Trigonal Y3PSe2 from first principles

Y3PSe2 was modelled from Y3PS2 (P-3m1) by replacing S by Se.

How was it computed?
We optimised the atoms and lattice with plane-wave r2SCAN in our DFT code, keeping the symmetry. For comparison we relaxed it with PBEsol (our DFT code).

Computing times, on virtual CPUs of a shared AMD EPYC server
Method | k-points | One run
r2SCAN (our DFT code) | 11×11×4 | 40 s on 1 CPU
PBEsol (our DFT code) | 11×11×4 | 21 s on 1 CPU
MS2 (VASP) | 11×11×4 | not given
HSE06 (our DFT code) | 9×9×3 | 38 s on 4 CPUs
One run is the wall time to compute the 6-atom cell from scratch, at fixed geometry with those k-points, plus any analysis of its bands, orbitals and charges, which differs between methods.

The formation energy's elemental references include orthorhombic P. The plasma energy is the unscreened one, from the bands' slopes on the Fermi surface, which was sampled on a fine grid of its own, and not on the k-mesh. It is not the plasmon's energy, which is shifted by transitions between bands. Among metals that have been measured, Drude fits to optical data mostly come within 10% of such values for simple and noble metals. They are up to about 40% lower for transition metals and their compounds, and lower still for strongly correlated ones. The mean over directions is a root mean square. The resistivity is only the part that phonons cause in a perfect, ordered crystal, by the Boltzmann equation with harmonic phonons and no thermal expansion. In tests, half of 74 compounds measured 1.1 to 2 times r2SCAN's value, or 1.2 to 2.1 times PBEsol's, in part from their defects. A quarter measured more, carbides often several times as much, and a few about a third less than was computed. The mean over directions is the inverse of the mean conductivity, and is near a polycrystal's value.

Where are the atoms?
The crystal is trigonal (P-3m1). Its primitive cell in extended XYZ format, in Å:
6
Lattice="4.0427 0 0 -2.0213 3.501 0 0 0 9.9999" pbc="T T T"
P 0 0 5
Se 0 2.334 8.317
Se 2.021 1.167 1.683
Y 0 0 0
Y 0 2.334 3.487
Y 2.021 1.167 6.513

What is known of its stability?
At 0 K, r2SCAN finds no imaginary vibration in a supercell of 192 atoms.

What does the calculation predict?
Property | r2SCAN | PBEsol
Formation energy (eV/atom) | −2.050 | −1.865
Volume per atom (Å³) | 23.59 | 22.71
Resistivity from phonons at 300 K (mean over directions), in μΩ cm | 25.3 | 22.0
Drude plasma energy (mean over directions), in eV | 5.17 | 5.37

It has no band gap in r2SCAN, and the states at the Fermi level are mainly Y d. It has none in HSE06 either.